Zn2SnPbAs2Sb2 (Ama2)

This crystal was derived from ZnSnAsSb (I212121) by replacing 50% of the Sn by Pb in an ordered pattern, then rearranging the Zn and Sn atoms into a pattern of space group Ama2.

The geometry is from r2SCAN (VASP, 450 eV cutoff) under symmetry constraints. Values from PBEsol (VASP) and the machine-learned potential PET-OMAD-S follow a separate relaxation.

Computing times, on virtual CPUs of a shared Intel Xeon server
Method | k-points | One run
r2SCAN (VASP) | 5×5×4 | 3.8 min on 16 CPUs
PBEsol (VASP) | 5×5×4 | 2.8 min on 6 CPUs
HSE06 (VASP) | 6×6×4 | 92 min on 16 CPUs
PET-OMAD-S | n/a | under 1 s on 1 CPU
One run is the wall time to compute the 16-atom cell from scratch, at fixed geometry with those k-points, plus any analysis of its bands, orbitals and charges, which differs between methods. HSE06 (VASP) takes its exact exchange from every second k-point along each axis.

The crystal is orthorhombic, Ama2 (No. 40), with a = 8.646 Å, b = 8.687 Å, c = 12.359 Å. Its sites are Zn 4b (1/4, 0.232, 0.0117), 4a (0, 0, 0.2299); Sn 4a (0, 0, 0.7488); As 4b (1/4, 0.017, 0.1368), 4b (1/4, 0.485, 0.1177); Pb 4b (3/4, 0.232, 0.0046); Sb 8c (0.523, 0.229, 0.3718). Zn has 2 As at 2.42 to 2.56 and 2 Sb at 2.64 to 2.66 Å; Sn has 2 As at 2.70 and 2 Sb at 2.81 Å.

Property | r2SCAN | PBEsol | PET-OMAD-S
Formation energy (eV/atom) | −0.097 | 0.013 | 0.012
Volume per atom (Å³) | 29.01 | 28.56 | 28.47
Bulk modulus (GPa) | n/a | n/a | 48

It has no band gap in r2SCAN. It has none in HSE06 either.

At 0 K, PET-OMAD-S finds no imaginary vibration at the zone centre. In r2SCAN another ordering, of space group C2, lies 10 meV/atom lower.